Trigonal Pt6Al3In5Si from first principles

This crystal was derived from Pt6Ga8Si (R-3) by replacing Ga by In, then replacing 37.5% of the In by Al in an ordered pattern.

r2SCAN: meta-GGA DFT, gave the structure
HSE06: hybrid DFT, relaxed for itself
PBEsol: plane-wave DFT, relaxed for itself
MACE-MPA-0: machine-learned potential, relaxed for itself

Computing times, on virtual CPUs of a shared AMD EPYC server
Method | k-points | One run
r2SCAN | 5×5×5 | 2.3 min on 1 CPU
PBEsol | 5×5×5 | 70 s on 1 CPU
HSE06 | 5×5×5 | 2.1 min on 8 CPUs
MACE-MPA-0 | n/a | under 1 s on 1 CPU
One run is the wall time to compute the 15-atom cell from scratch, at fixed geometry with those k-points, plus any analysis of its bands, orbitals and charges, which differs between methods.

HSE06 tends to make a metal's bands too wide and its moments too large, so a GGA is often nearer to measurement. The density of states is a broadened average over interpolated bands, and can be 20% or more from the value at the Fermi level itself.

data_Pt6Al3In5Si
_symmetry_space_group_name_H-M 'R3'
_symmetry_Int_Tables_number 146
_cell_length_a 7.631
_cell_length_b 7.631
_cell_length_c 16.344
_cell_angle_alpha 90
_cell_angle_beta 90
_cell_angle_gamma 120
loop_
_atom_site_label
_atom_site_fract_x
_atom_site_fract_y
_atom_site_fract_z
Si1 0 0 0.0034
In1 0 0 0.3413
In2 0 0 0.6759
In3 0.0158 0.3369 0.2143
Al1 0.3305 0.3245 0.1158
Pt1 0.0021 0.3035 0.0543
Pt2 0.6664 0.0215 0.2754

Property | r2SCAN | HSE06 | PBEsol | MACE-MPA-0
Formation energy (eV/atom) | −0.670 | −0.744 | −0.594 | −0.574
Volume per atom (Å³) | 18.32 | 18.27 | 18.10 | 18.67
Bulk modulus (GPa) | 135 | n/a | 138 | 107
Density of states within 0.4 eV of E_F (states/eV per atom) | 0.21 | 0.19 | 0.23 | n/a
Shear modulus (GPa) | 46 | n/a | 44 | 29
Debye temperature from elasticity (K) | 258 | n/a | 252 | 206

It has no band gap in r2SCAN. It has none in HSE06 either.

At 0 K, PBEsol finds no imaginary vibration at the zone centre. Its r2SCAN energy of mixing from Pt6In8Si and Pt6Al8Si in the R-3 structure is +65 meV/atom.